FeNi2B (Pnma)

FeNi2B was modelled from FeCo2B (Pnma) by replacing Co by Ni.

We optimised the atoms and lattice with plane-wave PBEsol in VASP, keeping the symmetry. We then ran r2SCAN (VASP) on the result. For comparison we relaxed it with the machine-learned potential PET-OMat-S.

Computing times, on virtual CPUs of a shared Intel Xeon server
Method | k-points | One run
PBEsol (VASP) | 6×5×7 | not given
r2SCAN (VASP) | 6×5×7 | not given
PET-OMat-S | n/a | under 1 s on 1 CPU
PBEsol+DMFT (w2dynamics) | 8×8×6 | 13 min on 16 CPUs
One run is the wall time to compute the 16-atom cell from scratch, at fixed geometry with those k-points, plus any analysis of its bands, orbitals and charges, which differs between methods. DMFT's k-points and times are for primitive cells, which can have fewer atoms, and one run covers its bands and all the iterations of its loop.

The density of states is a broadened average over interpolated bands, and can be 20% or more from the value at the Fermi level itself. Bulk FeNi2B was computed with parallel spins. At its relaxed geometry under PBEsol, the lower of two antiparallel starts ends about 65 meV per magnetic atom higher, and no other order was tried.

The crystal is orthorhombic, Pnma (No. 62), with a = 5.229 Å, b = 6.572 Å, c = 4.323 Å. Its sites are B 4c (0.119, 3/4, 0.423); Fe 4c (0.028, 1/4, 0.133); Ni 8d (0.180, 0.063, 0.645).

Property | Method and value
Formation energy (eV/atom) | PBEsol gives −0.249, PET-OMat-S gives −0.214
Spin moment per atom (μB) | PBEsol gives 0.68, r2SCAN gives 0.79
Volume per atom (Å³) | PBEsol gives 9.29, PET-OMat-S gives 9.59
Bulk modulus (GPa) | PET-OMat-S gives 218
Density of states within 0.4 eV of E_F (states/eV per atom) | PBEsol gives 0.80, r2SCAN gives 0.59

It has no band gap in PBEsol, and the states at the Fermi level are mainly Fe d and Ni d. Dynamical mean-field theory (PBEsol+DMFT in w2dynamics; U = 6.6 eV and J = 0.82 eV on Fe d; U = 8.5 eV and J = 0.93 eV on Ni d) describes the paramagnet at 600 K. Such results depend on U and J. The paramagnet is a bad metal, in which d electrons of Fe scatter too strongly to form quasiparticles, so it has no mass enhancement. It has unscreened d moments of up to 1.8 μB.

At 0 K, PET-OMat-S finds no imaginary vibration in a supercell of 64 atoms.